Relaxed structures: YIn2N3

Films of YIn2N3 were cut with (001) or (010) faces. Each has the bulk's composition, and bare surfaces. Indices refer to the conventional cell of the ordered crystal (Immm). On the cubic axes of the simpler crystal in which In and Y aren't told apart, (001) is of the type {110} and (010) is of the type {100}. The in-plane lattice was held at the bulk's, and all atoms relaxed.

YIn2N3 (Immm), relaxed in PBE (GPAW):
{"group": "Immm", "cell": {"a": 3.376, "b": 4.848, "c": 9.935}, "sites": [["In", "4i", 0, 0, 0.3318], ["N", "2d", 0, 0.5, 0], ["N", "4j", 0, 0.5, 0.3294], ["Y", "2a", 0, 0, 0]]}

The (001) surface of YIn2N3 (Immm), 10.0 Å film, relaxed in PBE (GPAW):
12
Lattice="4.8479 0 0 0 3.3762 0 0 0 21.3756" pbc="T T F"
In 0 0 6.571
N 2.424 0 6.617
N 0 1.688 8.122
Y 2.424 1.688 8.097
In 0 0 9.908
N 2.424 0 9.947
N 0 1.688 11.429
In 2.424 1.688 11.467
Y 0 0 13.279
N 2.424 0 13.254
N 0 1.688 14.758
In 2.424 1.688 14.804

The (010) surface of YIn2N3 (Immm), 9.7 Å film, relaxed in PBE (GPAW):
24
Lattice="9.9349 0 0 0 3.3762 0 0 0 20.2861" pbc="T T F"
N 3.269 0 6.522
N 6.666 0 6.522
N 0 0 6.553
In 1.65 1.688 6.55
Y 4.967 1.688 6.568
In 8.285 1.688 6.55
In 3.275 0 8.903
In 6.66 0 8.903
N 4.967 1.688 8.874
Y 0 0 8.983
N 1.679 1.688 8.963
N 8.256 1.688 8.963
N 3.289 0 11.323
N 6.646 0 11.323
Y 4.967 1.688 11.303
N 0 0 11.413
In 1.693 1.688 11.383
In 8.242 1.688 11.383
Y 0 0 13.718
In 3.318 0 13.736
In 6.617 0 13.736
N 4.967 1.688 13.733
N 1.699 1.688 13.765
N 8.236 1.688 13.765
